Computed properties of PdPtSbP (P3m1)

This crystal was built from PdPtSbBi (P3m1; itself made from BiPd by substitution) by replacing Bi by P.

The geometry is from PBEsol (VASP, 450 eV cutoff) under symmetry constraints. Values from the machine-learned potential PET-OMAD-S follow a separate relaxation.

Computing times, on virtual CPUs of a shared server
Method | k-points | One run
PBEsol (VASP) | 10×10×7 | 41 s on 1 CPU
revTPSS (VASP) | 10×10×7 | 2.3 min on 1 CPU
PET-OMAD-S | n/a | under 1 s on 1 CPU
One run is the wall time to compute the 4-atom cell from scratch, at fixed geometry with those k-points, plus any analysis of its bands, orbitals and charges, which differs between methods.

A machine-learned potential finds that this structure, once disturbed, distorts and gains at least 51 meV per atom. The density of states is a broadened average over interpolated bands, and can be 20% or more from the value at the Fermi level itself. The formation energy's elemental references include orthorhombic P. The Fermi velocity is from interpolated bands, which at times puts it 10 to 20% too low.

Trigonal, P3m1 (No. 156), with a = 3.838 Å, c = 5.660 Å
Pd 1a (0, 0, 0.993)
Sb 1b (1/3, 2/3, 0.256)
Pt 1a (0, 0, 0.524)
P 1c (2/3, 1/3, 0.727)

Property | PBEsol | PET-OMAD-S
Formation energy (eV/atom) | −0.314 | −0.309
Volume per atom (Å³) | 18.05 | 18.05
Density of states at E_F (states/eV per atom) | 0.47 | n/a
Mean Fermi velocity (10⁵ m/s) | 6.0 | n/a

It has no band gap in PBEsol.

At 0 K, PET-OMAD-S finds it unstable against strain.